Relaxed structures: Cs4RbF5

Films of Cs4RbF5 with (010) faces were cut to different thicknesses. Each has the bulk's composition, and bare surfaces. Indices refer to the conventional cell of the ordered crystal (C2/m). On the cubic axes of the simpler crystal in which Rb and Cs aren't told apart, (010) is of the type {110}. The in-plane lattice was held at the bulk's, and all atoms relaxed.

The (010) surface of Cs4RbF5 (C2/m), 4.3 Å film, relaxed in PBE (Quantum ESPRESSO):
20
Lattice="12.8142 0.0004 0 -2.849 10.0795 0 0 0 15.1327" pbc="T T F"
Cs 7.156 1.975 6.467
Cs 1.395 3.961 6.466
Cs 8.571 6.118 6.466
Cs 2.81 8.105 6.467
F 4.29 2.959 6.778
F 5.675 7.121 6.778
Rb 0 0 6.898
F -1.425 5.04 6.889
F 10.087 0.954 7.01
F -0.122 9.126 7.01
F 7.71 4.087 8.123
F 2.255 5.993 8.123
F 6.407 0 8.244
Rb 4.983 5.04 8.235
F 0.693 2.081 8.354
F 9.272 7.999 8.354
Cs 3.588 1.078 8.667
Cs 10.641 3.065 8.665
Cs -0.676 7.015 8.665
Cs 6.377 9.001 8.667

The (010) surface of Cs4RbF5 (C2/m), 6.4 Å film, relaxed in PBE (Quantum ESPRESSO):
30
Lattice="12.8142 0.0004 0 -2.849 10.0795 0 0 0 17.2654" pbc="T T F"
F 10.164 0.914 6.648
Cs 7.028 2.075 6.557
Cs 1.419 3.999 6.555
Cs 8.547 6.08 6.555
Cs 2.937 8.005 6.557
F -0.199 9.165 6.648
Rb 0 0 6.718
F 4.359 3.091 6.705
F -1.425 5.04 6.651
F 5.606 6.989 6.705
F 6.407 0 8.633
Cs 3.538 0.996 8.633
F 0.698 2.006 8.633
Cs 10.651 3.001 8.633
F 7.745 4.062 8.633
Rb 4.983 5.04 8.633
F 2.221 6.018 8.633
Cs -0.686 7.079 8.633
F 9.267 8.074 8.633
Cs 6.427 9.084 8.633
Rb 0 0 10.547
F 10.164 0.914 10.618
F 4.359 3.091 10.561
F -1.425 5.04 10.615
F 5.606 6.989 10.561
F -0.199 9.165 10.618
Cs 7.028 2.075 10.709
Cs 1.419 3.999 10.71
Cs 8.547 6.08 10.71
Cs 2.937 8.005 10.709

The (010) surface of Cs4RbF5 (C2/m), 8.5 Å film, relaxed in PBE (Quantum ESPRESSO):
40
Lattice="12.8142 0.0004 0 -2.849 10.0795 0 0 0 19.3981" pbc="T T F"
Cs 7.069 2.065 6.473
Cs 1.438 3.979 6.515
Cs 8.527 6.101 6.515
Cs 2.896 8.015 6.473
Rb 0 0 6.705
F 10.107 0.951 6.745
F -0.142 9.129 6.745
F 4.303 3.081 6.81
F -1.425 5.04 6.778
F 5.662 6.998 6.81
F 6.407 0 8.307
F 0.685 1.968 8.44
F 7.75 4.069 8.362
F 2.215 6.011 8.362
F 9.28 8.112 8.44
Cs 3.555 1.005 8.619
Cs 10.669 3.002 8.607
Rb 4.983 5.04 8.581
Cs -0.703 7.078 8.607
Cs 6.41 9.075 8.619
Rb 0 0 10.817
Cs 7.128 2.039 10.791
Cs 1.428 4.035 10.779
Cs 8.537 6.045 10.779
Cs 2.837 8.041 10.791
F 10.047 0.972 11.036
F 4.297 3.072 10.958
F 5.668 7.008 10.958
F -0.082 9.108 11.036
F -1.425 5.04 11.091
F 6.407 0 12.62
F 0.68 1.958 12.588
F 9.285 8.121 12.588
F 7.689 4.089 12.653
Rb 4.983 5.04 12.693
F 2.276 5.991 12.653
Cs 3.544 1.061 12.883
Cs 10.727 2.976 12.925
Cs -0.762 7.104 12.925
Cs 6.421 9.018 12.883
